Crystal record: Ti5Mn3Ge4 (C2/m)

This crystal was derived from Mn2Ge (I4/mmm) by replacing 62.5% of the Mn by Ti in an ordered pattern.

PBEsol: plane-wave DFT (our DFT code), gave the structure
PET-OMat-S: machine-learned potential, relaxed for itself
LDA: plane-wave DFT (VASP), at the PBEsol geometry

Computing times, on virtual CPUs of a shared AMD EPYC server
Method | k-points | One run
PBEsol (our DFT code) | 7×7×7 | 89 s on 2 CPUs
LDA (VASP) | 7×7×7 | not given
mBEEF (VASP) | 7×7×7 | not given
r2SCAN (our DFT code) | 7×7×7 | 2.3 min on 2 CPUs
PET-OMat-S | n/a | under 1 s on 1 CPU
PBEsol+DMFT (w2dynamics) | 8×8×8 | not given
One run is the wall time to compute the 12-atom cell from scratch, at fixed geometry with those k-points, plus any analysis of its bands, orbitals and charges, which differs between methods. DMFT's k-points and times are for primitive cells, which can have fewer atoms, and one run covers its bands and all the iterations of its loop.

The formation energy's elemental references include antiferromagnetic fcc Mn. Bulk Ti5Mn3Ge4 was computed with parallel spins. At its relaxed geometry under PBEsol, the lower of two antiparallel starts ends within 15 meV per magnetic atom, so the true order is left open.

data_Ti5Mn3Ge4
_symmetry_space_group_name_H-M 'C2/m'
_symmetry_Int_Tables_number 12
_cell_length_a 5.067
_cell_length_b 13.482
_cell_length_c 5.066
_cell_angle_alpha 90
_cell_angle_beta 94.71
_cell_angle_gamma 90
loop_
_atom_site_label
_atom_site_fract_x
_atom_site_fract_y
_atom_site_fract_z
Mn1 0 0.5 0
Mn2 0 0 0.5
Ti1 0 0.5 0.5
Mn3 0 0 0
Ti2 0.2527 0.1736 0.2496
Ge1 0.2568 0.3677 0.2458

At 0 K, PBEsol finds it unstable, with imaginary vibration at the zone centre (down to 41i cm⁻¹), though r2SCAN in our DFT code finds no imaginary vibration at the zone centre.

Property | PBEsol | PET-OMat-S | LDA
Formation energy (eV/atom) | −0.568 | −0.534 | n/a
Spin moment per atom (μB) | 0.33 | n/a | 0.30
Volume per atom (Å³) | 14.37 | 14.87 | n/a
Bulk modulus (GPa) | 151 | 135 | n/a

It has no band gap in PBEsol, and the states at the Fermi level are mainly Ti d and Mn d. The hybrid HSE06 in our DFT code has no result, as its electronic state failed the program's own checks. Dynamical mean-field theory (PBEsol+DMFT in w2dynamics; U = 6 eV and J = 0.76 eV on Mn d; U = 3.7 eV and J = 0.57 eV on Ti d) describes the paramagnet at 600 K. Such results depend on U and J. The paramagnet is a metal whose carriers scatter off the localised d electrons of Mn, so no mass enhancement is given. It has unscreened d moments of up to 2.5 μB.